Relaxed structures: Pb8S5Se3

One point defect at a time was put into Pb8S5Se3: Pb-on-S antisite (site 1 of 5); Se vacancy (site 3 of 3); Pb vacancy (site 1 of 8). The perfect cell has 32 atoms. Its lattice was held, and the atoms relaxed.

Pb8S5Se3 (Pm), relaxed in r2SCAN:
{"group": "Pm", "cell": {"a": 7.409, "b": 4.278, "c": 14.193, "beta": 99.98}, "sites": [["Pb", "1a", 0.0019, 0, 0.9844], ["Pb", "1a", 0.244, 0, 0.7351], ["Pb", "1a", 0.4842, 0, 0.4856], ["Pb", "1a", 0.7482, 0, 0.2286], ["Pb", "1b", 0.0035, 0.5, 0.4787], ["Pb", "1b", 0.2386, 0.5, 0.2311], ["Pb", "1b", 0.4894, 0.5, 0.9891], ["Pb", "1b", 0.7447, 0.5, 0.7337], ["S", "1a", 0.1178, 0, 0.3541], ["S", "1a", 0.3696, 0, 0.1112], ["S", "1b", 0.1206, 0.5, 0.8594], ["S", "1b", 0.3708, 0.5, 0.612], ["S", "1b", 0.8696, 0.5, 0.1056], ["Se", "1a", 0.6202, 0, 0.8621], ["Se", "1a", 0.8687, 0, 0.6047], ["Se", "1b", 0.6193, 0.5, 0.3582]]}

Pb8S5Se3 (Pm), relaxed in PBEsol:
{"group": "Pm", "cell": {"a": 7.321, "b": 4.227, "c": 14.022, "beta": 99.98}, "sites": [["Pb", "1a", 0.0047, 0, 0.4787], ["Pb", "1a", 0.2385, 0, 0.231], ["Pb", "1a", 0.4891, 0, 0.9893], ["Pb", "1a", 0.7455, 0, 0.7339], ["Pb", "1b", 0.0024, 0.5, 0.9846], ["Pb", "1b", 0.2438, 0.5, 0.7352], ["Pb", "1b", 0.4833, 0.5, 0.4856], ["Pb", "1b", 0.7483, 0.5, 0.2285], ["S", "1a", 0.1206, 0, 0.8593], ["S", "1a", 0.3708, 0, 0.6122], ["S", "1a", 0.8694, 0, 0.1052], ["S", "1b", 0.1175, 0.5, 0.3538], ["S", "1b", 0.3695, 0.5, 0.1115], ["Se", "1a", 0.6194, 0, 0.3582], ["Se", "1b", 0.6201, 0.5, 0.8622], ["Se", "1b", 0.8683, 0.5, 0.6043]]}

A neutral Pb-on-S antisite (site 1 of 5) in Pb8S5Se3 (Pm), 32-atom cell, spin-polarized, relaxed in r2SCAN:
32
Lattice="0 -8.5558 0 7.4089 -4.2779 0.0026 -2.4648 4.2779 13.9776" pbc="T T T"
Pb 3.895 -10.695 0.12
Pb 3.676 -6.417 0.144
Pb 7.228 -8.617 0.338
Pb 7.228 -4.217 0.338
Se 2.467 -8.576 1.898
Se 2.467 -4.258 1.898
S 6.157 -6.417 1.985
S 6.236 -10.695 2.189
Pb 1.249 -6.417 3.737
Pb 1.216 -2.139 3.705
Pb 4.919 -8.562 3.753
Pb 4.919 -4.272 3.753
S 3.71 -2.139 5.424
S 3.728 -6.417 5.479
Se -0.002 -4.285 5.507
Se -0.002 0.007 5.507
Pb 2.575 -8.533 7.176
Pb 2.575 -4.3 7.176
Pb 6.082 -6.417 7.263
Pb 6.11 -2.139 7.293
Se 1.218 -2.139 8.895
S 4.934 -8.535 8.985
Se 1.256 -6.417 8.956
S 4.934 -4.299 8.985
Pb 3.798 -6.417 10.721
Pb 0.053 -4.207 10.721
Pb 3.682 -2.139 10.717
Pb 0.053 -0.071 10.721
S 2.475 -4.246 12.37
S 2.475 -0.032 12.37
S -1.23 -2.139 12.489
Pb -1.225 2.139 12.569

A neutral Pb-on-S antisite (site 1 of 5) in Pb8S5Se3 (Pm), 32-atom cell, spin-polarized, relaxed in PBEsol:
32
Lattice="0 -8.4536 0 7.3211 -4.2268 0.0026 -2.4355 4.2268 13.8094" pbc="T T T"
Pb 3.671 -6.34 0.14
Pb 3.887 -10.567 0.159
Pb 7.155 -8.53 0.303
Pb 7.155 -4.151 0.303
Se 2.444 -8.472 1.875
Se 2.444 -4.208 1.875
S 6.067 -6.34 1.968
S 6.135 -10.567 2.152
Pb 4.869 -8.446 3.695
Pb 1.247 -6.34 3.691
Pb 4.869 -4.234 3.695
Pb 1.206 -2.113 3.658
S 3.682 -6.34 5.4
S 3.657 -2.113 5.357
Se 0.001 -4.232 5.45
Se 0.001 0.005 5.45
Pb 2.542 -8.439 7.087
Pb 2.542 -4.242 7.087
Pb 6.009 -6.34 7.179
Pb 6.02 -2.113 7.198
Se 1.231 -6.34 8.849
Se 1.229 -2.113 8.784
S 4.879 -8.437 8.888
S 4.879 -4.243 8.888
Pb 3.726 -6.34 10.598
Pb 0.018 -4.163 10.595
Pb 3.643 -2.113 10.581
Pb 0.018 -0.063 10.595
S 2.444 -4.201 12.223
S 2.444 -0.026 12.223
S -1.232 -2.113 12.352
Pb -1.198 2.113 12.437

A neutral Se vacancy (site 3 of 3) in Pb8S5Se3 (Pm), 32-atom cell, spin-polarized, relaxed in r2SCAN:
31
Lattice="0 -8.5558 0 7.4089 -4.2779 0.0026 -2.4648 4.2779 13.9776" pbc="T T T"
Pb 7.316 -4.278 0.134
Pb 0.016 -4.278 0.217
Pb 3.747 -10.442 0.356
Pb 3.747 -6.67 0.356
S 6.097 -10.633 1.93
S 6.097 -6.478 1.93
Se 2.476 -4.278 1.933
Pb 4.813 -8.556 3.444
Pb 4.97 -4.278 3.713
Pb 1.328 -6.392 3.751
Pb 1.328 -2.164 3.751
S 3.655 -6.375 5.388
Se 0.086 -4.278 5.393
S 3.655 -2.181 5.388
Se -0.006 0 5.518
Pb 2.528 -4.278 7.133
Pb 2.577 -8.556 7.2
Pb -1.285 -2.105 7.317
Pb -1.285 2.105 7.317
S 4.92 -8.556 9.038
Se 1.206 -6.443 8.962
S 5.068 -4.278 8.997
Se 1.206 -2.113 8.962
Pb 3.741 -6.477 10.813
Pb -0.011 -4.278 10.801
Pb 3.741 -2.079 10.813
Pb -0.058 0 10.779
S 2.444 -4.278 12.469
S -1.292 -2.188 12.493
S 2.623 0 12.458
S -1.292 2.188 12.493

A neutral Se vacancy (site 3 of 3) in Pb8S5Se3 (Pm), 32-atom cell, spin-polarized, relaxed in PBEsol:
31
Lattice="0 -8.4536 0 7.3211 -4.2268 0.0026 -2.4355 4.2268 13.8094" pbc="T T T"
Pb 3.689 -10.507 0.216
Pb 7.266 -8.454 0.228
Pb 3.689 -6.4 0.216
Pb 0.003 0 0.275
S 6.097 -10.567 1.946
S 6.097 -6.34 1.946
Se 2.441 -4.227 1.905
Pb 4.797 -8.454 3.591
Pb 1.259 -6.417 3.613
Pb 1.259 -2.037 3.613
Pb 4.891 -4.227 3.66
S 3.659 -6.349 5.338
Se -0.006 -4.227 5.295
S 3.659 -2.105 5.338
Se 0.002 0 5.454
Pb 2.533 -8.454 7.109
Pb 2.504 -4.227 7.075
Pb 6.025 -6.355 7.178
Pb 6.025 -2.098 7.178
S 4.882 -8.454 8.924
Se 1.225 -6.34 8.863
S 4.887 -4.227 8.92
Se 1.225 -2.114 8.863
Pb 3.701 -6.343 10.644
Pb 3.701 -2.11 10.644
Pb -0.037 -4.227 10.661
Pb -0.035 0 10.679
S 2.443 -4.227 12.28
S -1.214 -2.121 12.374
S 2.462 0 12.432
S -1.214 2.121 12.374

A neutral Pb vacancy (site 1 of 8) in Pb8S5Se3 (Pm), 32-atom cell, relaxed in r2SCAN:
31
Lattice="0 -8.5558 0 7.4089 -4.2779 0.0026 -2.4648 4.2779 13.9776" pbc="T T T"
Pb 3.723 -6.402 0.127
Pb 3.723 -2.153 0.127
Pb 7.365 -8.556 0.201
Se 2.498 -8.556 1.933
Se 2.491 -4.278 1.931
S 6.138 -10.586 2.102
S 6.138 -6.525 2.102
Pb 4.924 -8.556 3.63
Pb 1.14 -6.436 3.622
Pb 1.14 -2.12 3.622
Pb 4.975 -4.278 3.658
Se 0.033 -4.278 5.55
Se 0.017 0 5.518
S 3.716 -6.334 5.558
S 3.716 -2.222 5.558
Pb 2.552 -8.556 7.183
Pb 2.551 -4.278 7.181
Pb 6.071 -6.409 7.273
Pb 6.071 -2.147 7.273
Se 1.305 -6.373 8.975
S 4.877 -4.278 8.978
Se 1.305 -2.183 8.975
S 4.963 -8.556 9.056
Pb 3.74 -6.446 10.791
Pb -0.066 -4.278 10.823
Pb 3.74 -2.11 10.791
Pb 0.011 0 10.789
S 2.363 0 12.339
S -1.111 -1.994 12.421
S -1.111 1.994 12.421
S 2.504 -4.278 12.454

A neutral Pb vacancy (site 1 of 8) in Pb8S5Se3 (Pm), 32-atom cell, relaxed in PBEsol:
31
Lattice="0 -8.4536 0 7.3211 -4.2268 0.0026 -2.4355 4.2268 13.8094" pbc="T T T"
Pb 3.718 -6.325 0.146
Pb 3.718 -2.129 0.146
Pb 7.28 -8.454 0.215
Se 2.454 -8.454 1.897
Se 2.458 -4.227 1.907
S 6.051 -10.471 2.04
S 6.051 -6.437 2.04
Pb 4.852 -8.454 3.605
Pb 1.156 -6.361 3.598
Pb 4.92 -4.227 3.617
Pb 1.156 -2.093 3.598
S 3.659 -6.286 5.426
S 3.659 -2.167 5.426
Se 0.006 -4.227 5.464
Se 0.009 0 5.454
Pb 2.53 -8.454 7.107
Pb 2.519 -4.227 7.091
Pb 6.009 -6.338 7.194
Pb 6.009 -2.116 7.194
S 4.898 -8.454 8.941
Se 1.267 -6.302 8.857
S 4.827 -4.227 8.886
Se 1.267 -2.152 8.857
Pb 3.719 -6.366 10.675
Pb -0.057 -4.227 10.716
Pb 3.719 -2.088 10.675
Pb 0 0 10.661
S 2.36 0 12.218
S 2.47 -4.227 12.294
S -1.132 -1.995 12.287
S -1.132 1.995 12.287
